Relaxed structures: CdZn2SSe2

Films of CdZn2SSe2 with (11-20) faces were cut to different thicknesses. Each has the bulk's composition, and bare surfaces. Indices refer to the conventional cell of the ordered crystal (P3m1). The in-plane lattice was held at the bulk's, and all atoms relaxed.

CdZn2SSe2 (P3m1), relaxed in PBEsol:
{"group": "P3m1", "cell": {"a": 4.025, "c": 9.882}, "sites": [["Cd", "1b", "1/3", "2/3", 0.9942], ["S", "1a", 0, 0, 0.9012], ["Se", "1b", "1/3", "2/3", 0.2598], ["Se", "1c", "2/3", "1/3", 0.587], ["Zn", "1a", 0, 0, 0.6673], ["Zn", "1c", "2/3", "1/3", 0.3405]]}

The (11-20) surface of CdZn2SSe2 (P3m1), 4.0 Å film, relaxed in PBEsol:
12
Lattice="9.8819 0 0 0 6.971 0 0 0 15.0125" pbc="T T F"
Se 4.199 1.002 6.343
Se 7.435 3.261 6.319
S 1.099 5.676 6.285
Zn 6.396 1.3 7.221
Cd 9.825 3.697 7.184
Zn 3.161 5.976 7.156
Cd 9.825 0.212 7.828
Zn 6.396 4.786 7.791
Zn 3.161 2.491 7.857
S 1.099 2.19 8.728
Se 4.199 4.487 8.67
Se 7.435 6.747 8.693

The (11-20) surface of CdZn2SSe2 (P3m1), 6.0 Å film, relaxed in PBEsol:
18
Lattice="9.8819 0 0 0 6.971 0 0 0 17.025" pbc="T T F"
S 1.004 5.816 6.313
Se 4.099 1.142 6.384
Se 7.302 3.444 6.368
Cd 9.812 3.675 6.831
Zn 3.154 6.001 6.933
Zn 6.388 1.333 6.969
Zn 3.391 2.139 8.513
S 1.057 2.216 8.513
Zn 6.647 4.435 8.513
Se 4.177 4.499 8.513
Cd 0.228 6.808 8.513
Se 7.45 6.79 8.513
Zn 6.388 1.333 10.056
Zn 3.154 6.001 10.092
Cd 9.812 3.675 10.194
Se 4.099 1.142 10.641
Se 7.302 3.444 10.657
S 1.004 5.816 10.712

The (11-20) surface of CdZn2SSe2 (P3m1), 8.1 Å film, relaxed in PBEsol:
24
Lattice="9.8819 0 0 0 6.971 0 0 0 19.0375" pbc="T T F"
S 1.026 5.788 6.248
Se 7.303 3.443 6.34
Se 4.095 1.142 6.365
Cd 9.779 3.723 6.952
Zn 3.132 6.031 7.009
Zn 6.349 1.385 7.073
Cd 0.155 6.889 8.305
Zn 3.338 2.22 8.394
Zn 6.595 4.525 8.38
S 1.023 2.256 8.592
Se 4.148 4.547 8.582
Se 7.408 6.848 8.592
Se 7.408 3.363 10.445
S 1.023 5.741 10.445
Se 4.148 1.061 10.455
Zn 3.338 5.705 10.643
Zn 6.595 1.039 10.658
Cd 0.155 3.403 10.732
Zn 3.132 2.545 12.029
Zn 6.349 4.871 11.965
Cd 9.779 0.238 12.085
Se 4.095 4.628 12.672
Se 7.303 6.929 12.698
S 1.026 2.303 12.79

The (11-20) surface of CdZn2SSe2 (P3m1), 10.1 Å film, relaxed in PBEsol:
30
Lattice="9.8819 0 0 0 6.971 0 0 0 21.0501" pbc="T T F"
S 0.998 5.84 6.266
Se 4.081 1.17 6.387
Se 7.267 3.483 6.374
Cd 9.76 3.752 6.884
Zn 6.342 1.4 7.049
Zn 3.116 6.052 6.987
Zn 3.347 2.222 8.449
Cd 0.159 6.88 8.385
S 1.027 2.258 8.486
Zn 6.583 4.529 8.454
Se 4.135 4.557 8.547
Se 7.406 6.852 8.548
Se 4.124 1.104 10.525
Zn 6.578 1.073 10.525
Cd 0.124 3.407 10.525
Se 7.363 3.41 10.525
Zn 3.314 5.747 10.525
S 0.994 5.775 10.525
Se 4.135 4.557 12.503
Se 7.406 6.852 12.502
Zn 3.347 2.222 12.601
S 1.027 2.258 12.564
Zn 6.583 4.529 12.596
Cd 0.159 6.88 12.665
Zn 6.342 1.4 14.001
Zn 3.116 6.052 14.063
Cd 9.76 3.752 14.166
Se 4.081 1.17 14.664
Se 7.267 3.483 14.676
S 0.998 5.84 14.784
